Ga4Al3P4As3 (R3m)

The starting structure is that of GaP (F-43m), with 3/7 of the P replaced by As and 3/7 of the Ga replaced by Al in one ordered arrangement.

How was it computed?
Our DFT code relaxed the cell in r2SCAN, with our DFT code's soft PAW datasets, plane waves to 500 eV, Gaussian smearing of 0.1 eV. That geometry also served for the hybrid HSE06 (our DFT code).

Computing times, on virtual CPUs of a shared AMD EPYC server
Method | k-points | One run
r2SCAN (our DFT code) | 8×8×8 | 2.7 min on 2 CPUs
r2SCAN (VASP) | 8×8×8 | not given
r2SCAN+rVV10+SOC (our DFT code) | 8×8×8 | 1.9 min on 8 CPUs
TASK (VASP) | 8×8×8 | not given
HISS (our DFT code) | 4×4×4 | 2.4 min on 4 CPUs
HSE06 (our DFT code) | 8×8×8 | 1.7 min on 16 CPUs
One run is the wall time to compute the 14-atom cell from scratch, at fixed geometry with those k-points, plus any analysis of its bands, orbitals and charges, which differs between methods.

The formation energy's elemental references include orthorhombic P.

Where are the atoms?
data_Ga4Al3P4As3
_symmetry_space_group_name_H-M 'R3m'
_symmetry_Int_Tables_number 160
_cell_length_a 3.925
_cell_length_b 3.925
_cell_length_c 67.34
_cell_angle_alpha 90
_cell_angle_beta 90
_cell_angle_gamma 120
loop_
_atom_site_label
_atom_site_fract_x
_atom_site_fract_y
_atom_site_fract_z
Al1 0 0 0.1416
Al2 0 0 0.5706
Al3 0 0 0.2865
P1 0 0 0.0375
P2 0 0 0.7505
P3 0 0 0.4637
P4 0 0 0.1769
Ga1 0 0 0.0024
Ga2 0 0 0.7154
Ga3 0 0 0.4285
Ga4 0 0 0.8549
As1 0 0 0.8913
As2 0 0 0.6071
As3 0 0 0.323

What does the calculation predict?
Property | Method and value
Band gap (eV) | r2SCAN gives 1.63, HSE06 gives 1.94
Formation energy (eV/atom) | r2SCAN gives −0.569
Volume per atom (Å³) | r2SCAN gives 21.39
Harmonic-mean electron mass (m_e) | HSE06 gives 0.366

In r2SCAN the gap is nearly direct; the valence edge is mainly As p. LDA in the program VASP disagrees on the harmonic-mean electron mass, giving 0.126 m_e. Local-orbital PBEsol in the program CP2K disagrees on the harmonic-mean electron mass, giving 0.130 m_e.

What is known of its stability?
At 0 K, the machine-learned potential MACE-MPA-0 finds no imaginary vibration in a supercell of 56 atoms.